Relaxed structures: Pb2STe

In Pb2STe, every Pb atom was replaced by Ge, Sn or Eu. Each began in the structure of Pb2STe, and the atoms and the lattice relaxed within its symmetry.

Pb2STe (P4/mmm), unstable to distortion according to a learned potential, relaxed in PBE+U (VASP):
{"group": "P4/mmm", "cell": {"a": 4.465, "c": 6.319}, "sites": [["Pb", "1b", 0, 0, 0.5], ["Pb", "1c", 0.5, 0.5, 0], ["S", "1a", 0, 0, 0], ["Te", "1d", 0.5, 0.5, 0.5]]}

Ge2STe (P4/mmm), unstable to distortion according to a learned potential, relaxed in PBE (our DFT code):
{"group": "P4/mmm", "cell": {"a": 4.077, "c": 5.768}, "sites": [["Ge", "1b", 0, 0, 0.5], ["Ge", "1c", 0.5, 0.5, 0], ["S", "1a", 0, 0, 0], ["Te", "1d", 0.5, 0.5, 0.5]]}

Ge2STe (P4/mmm), unstable to distortion according to a learned potential, relaxed in PBE+U (VASP):
{"group": "P4/mmm", "cell": {"a": 4.079, "c": 5.771}, "sites": [["Ge", "1b", 0, 0, 0.5], ["Ge", "1c", 0.5, 0.5, 0], ["S", "1a", 0, 0, 0], ["Te", "1d", 0.5, 0.5, 0.5]]}

Sn2STe (P4/mmm), unstable to distortion according to a learned potential, relaxed in PBE (our DFT code):
{"group": "P4/mmm", "cell": {"a": 4.358, "c": 6.173}, "sites": [["S", "1a", 0, 0, 0], ["Sn", "1b", 0, 0, 0.5], ["Sn", "1c", 0.5, 0.5, 0], ["Te", "1d", 0.5, 0.5, 0.5]]}

Sn2STe (P4/mmm), unstable to distortion according to a learned potential, relaxed in PBE+U (VASP):
{"group": "P4/mmm", "cell": {"a": 4.353, "c": 6.165}, "sites": [["S", "1a", 0, 0, 0], ["Sn", "1b", 0, 0, 0.5], ["Sn", "1c", 0.5, 0.5, 0], ["Te", "1d", 0.5, 0.5, 0.5]]}

Sn2STe (P4/mmm), unstable to distortion according to a learned potential, relaxed in LDA (CP2K):
{"group": "P4/mmm", "cell": {"a": 4.247, "c": 6.01}, "sites": [["S", "1a", 0, 0, 0], ["Sn", "1b", 0, 0, 0.5], ["Sn", "1c", 0.5, 0.5, 0], ["Te", "1d", 0.5, 0.5, 0.5]]}

Eu2STe (P4/mmm), spin-polarized, relaxed in PBE+U (VASP):
{"group": "P4/mmm", "cell": {"a": 4.5, "c": 6.373}, "sites": [["Eu", "1b", 0, 0, 0.5], ["Eu", "1c", 0.5, 0.5, 0], ["S", "1a", 0, 0, 0], ["Te", "1d", 0.5, 0.5, 0.5]]}

Sn2STe (P4/mmm), held on the lattice of Pb2STe, relaxed in PBE (our DFT code):
{"group": "P4/mmm", "cell": {"a": 4.466, "c": 6.344}, "sites": [["S", "1a", 0, 0, 0], ["Sn", "1b", 0, 0, 0.5], ["Sn", "1c", 0.5, 0.5, 0], ["Te", "1d", 0.5, 0.5, 0.5]]}

Sn2STe (P4/mmm), held on the lattice of Pb2STe, relaxed in PBE+U (VASP):
{"group": "P4/mmm", "cell": {"a": 4.459, "c": 6.333}, "sites": [["S", "1a", 0, 0, 0], ["Sn", "1b", 0, 0, 0.5], ["Sn", "1c", 0.5, 0.5, 0], ["Te", "1d", 0.5, 0.5, 0.5]]}
